Computed properties of YNiGa (P63/mmc)

YNiGa was built from YNiSi (P63/mmc) by replacing Si by Ga.

Method
The DFT code relaxed the cell in PBEsol, with the DFT code's soft PAW datasets, plane waves to 420 eV, Gaussian smearing of 0.1 eV. A copy was also relaxed with the hybrid HSE06, the machine-learned potential PET-OMat-S and r2SCAN.

Computing times, on virtual CPUs of a shared AMD EPYC server
Method | k-points | One run
PBEsol | 11×11×5 | 26 s on 1 CPU
r2SCAN | 11×11×5 | 16 s on 1 CPU
HSE06 | 9×9×4 | 55 s on 4 CPUs
PET-OMat-S | n/a | under 1 s on 1 CPU
PBEsol+DMFT (w2dynamics) | 14×14×8 | not given
One run is the wall time to compute the 6-atom cell from scratch, at fixed geometry with those k-points, plus any analysis of its bands, orbitals and charges, which differs between methods. DMFT's k-points and times are for primitive cells, which can have fewer atoms, and one run covers its bands and all the iterations of its loop.

A machine-learned potential finds that this structure, once disturbed, distorts and gains at least 32 meV per atom. The properties listed below are for a state with no moment on Ni. HSE06 tends to make a metal's bands too wide and its moments too large, so a GGA is often nearer to measurement. The density of states is a broadened average over interpolated bands, and can be 20% or more from the value at the Fermi level itself.

Structure
Hexagonal, P63/mmc (No. 194), with a = 4.216 Å, c = 6.980 Å
Ga 2d (2/3, 1/3, 1/4)
Ni 2c (1/3, 2/3, 1/4)
Y 2a (0, 0, 0)

Properties
Property | PBEsol | HSE06 | PET-OMat-S | r2SCAN
Formation energy (eV/atom) | −0.626 | −0.633 | −0.619 | −0.634
Volume per atom (Å³) | 17.91 | 18.62 | 18.59 | 18.45
Bulk modulus (GPa) | 95 | n/a | 88 | 94
Density of states at E_F (states/eV per atom) | 0.74 | 0.56 | n/a | 0.73
Shear modulus (GPa) | 31 | n/a | 31 | 33
Debye temperature from elasticity (K) | 276 | n/a | 277 | 286
Highest phonon at Γ (cm⁻¹) | 230 | 218 | 215 | 225

It has no band gap in PBEsol. It has none in HSE06 either. With 14×14×6 k-points in place of 11×11×5, PBEsol gives a density of states at E_F of 0.80 states/eV per atom. Dynamical mean-field theory (PBEsol+DMFT in w2dynamics; U = 8.5 eV and J = 0.93 eV on Ni d) describes the paramagnet at 600 K. Such results depend on U and J. The paramagnet is a Fermi liquid. It has a mass enhancement of 1.1 and no large unscreened d moment.

Stability
At 0 K, PBEsol finds no imaginary vibration at the zone centre, though PET-OMat-S finds it unstable, with imaginary vibration in a supercell of 24 atoms (down to 50i cm⁻¹).